Crystal record: Ni2STe (Cm)

This crystal was derived from Mn2STe (R3m; itself made from CdTe by substitution) by replacing Mn by Ni.

We optimised the atoms and lattice with plane-wave PBEsol in VASP, keeping the symmetry.

Computing times, on virtual CPUs of a shared server
Method | k-points | One run
PBEsol (VASP) | 9×6×6 | 99 s on 4 CPUs
HSE06 (VASP) | 5×3×3 | 55 min on 6 CPUs
One run is the wall time to compute the 8-atom cell from scratch, at fixed geometry with those k-points, plus any analysis of its bands, orbitals and charges, which differs between methods.

The density of states is a broadened average over interpolated bands, and can be 20% or more from the value at the Fermi level itself. The properties listed below are for a state with no moment on Ni. The formation energy's elemental references include the S8 molecule.

The crystal is monoclinic (Cm). Its 8-atom cell in JSON:
{"lattice_angstrom": [[0.0, 3.5799, 0.0], [-6.7744, 0.0, -0.0731], [-1.4041, 0.0, 5.6506]], "species": ["S", "S", "Ni", "Ni", "Ni", "Ni", "Te", "Te"], "fractional": [[0.0, 0.1827, 0.6051], [0.5, 0.6827, 0.6051], [0.0, 0.9631, 0.9281], [0.5, 0.0058, 0.58], [0.5, 0.4631, 0.9281], [0.0, 0.5058, 0.58], [0.5, 0.0983, 0.1367], [0.0, 0.5983, 0.1367]]}

At 0 K, local-orbital optB88-vdW in the program SIESTA finds no imaginary vibration at the zone centre.

Formation energy (eV/atom): PBEsol gives −0.295
Volume per atom (Å³): PBEsol gives 17.18
Density of states within 0.4 eV of E_F (states/eV per atom): PBEsol gives 0.71

It has no band gap in PBEsol, and the states at the Fermi level are mainly Ni d. The machine-learned potential MACE-MPA-0 has no result, as it relaxes the crystal to another structure.